Relaxed structures: Pd2NiGe4

Films of Pd2NiGe4 were cut with (11-20) or (10-11) faces. Each has the bulk's composition, and bare surfaces. Indices refer to the conventional cell of the ordered crystal (R-3m). The in-plane lattice was held at the bulk's, and all atoms relaxed.

The (10-11) surface of Pd2NiGe4 (R-3m), 9.9 Å film, relaxed in r2SCAN:
21
Lattice="3.8623 0 0 -1.9311 8.9575 0 0 0 22.0898" pbc="T T F"
Ge 1.931 5.532 6.833
Ge 0 1.318 7.031
Pd 1.931 2.981 7.538
Pd 0 6.862 8.003
Ni 1.931 0.492 8.094
Ge 0 4.318 8.283
Ge 1.931 8.305 8.926
Ge 1.931 1.884 9.952
Ge 0 5.978 10.327
Pd 0 3.408 10.782
Ni 0 0.844 11.045
Pd 1.931 7.238 11.307
Ge 1.931 4.668 11.763
Ge 0 8.762 12.138
Ge 0 2.341 13.164
Ge 1.931 6.328 13.807
Ni 1.931 1.197 13.996
Pd 1.931 3.784 14.087
Pd 0 7.665 14.552
Ge 0 0.371 15.059
Ge 0 5.114 15.256

The (10-11) surface of Pd2NiGe4 (R-3m), 9.9 Å film, relaxed in PBEsol:
21
Lattice="3.8538 0 0 -1.9269 8.8803 0 0 0 22.0898" pbc="T T F"
Ge 1.927 5.487 6.849
Ge 0 1.31 7.055
Pd 1.927 2.94 7.479
Pd 0 6.776 7.981
Ni 1.927 0.457 8.087
Ge 0 4.227 8.308
Ge 1.927 8.202 8.955
Ge 1.927 1.874 9.929
Ge 0 5.958 10.32
Pd 0 3.387 10.763
Ni 0 0.837 11.045
Pd 1.927 7.168 11.327
Ge 1.927 4.596 11.77
Ge 0 8.68 12.161
Ge 0 2.352 13.134
Ge 1.927 6.328 13.782
Ni 1.927 1.217 14.003
Pd 1.927 3.778 14.109
Pd 0 7.615 14.611
Ge 0 0.364 15.034
Ge 0 5.068 15.241
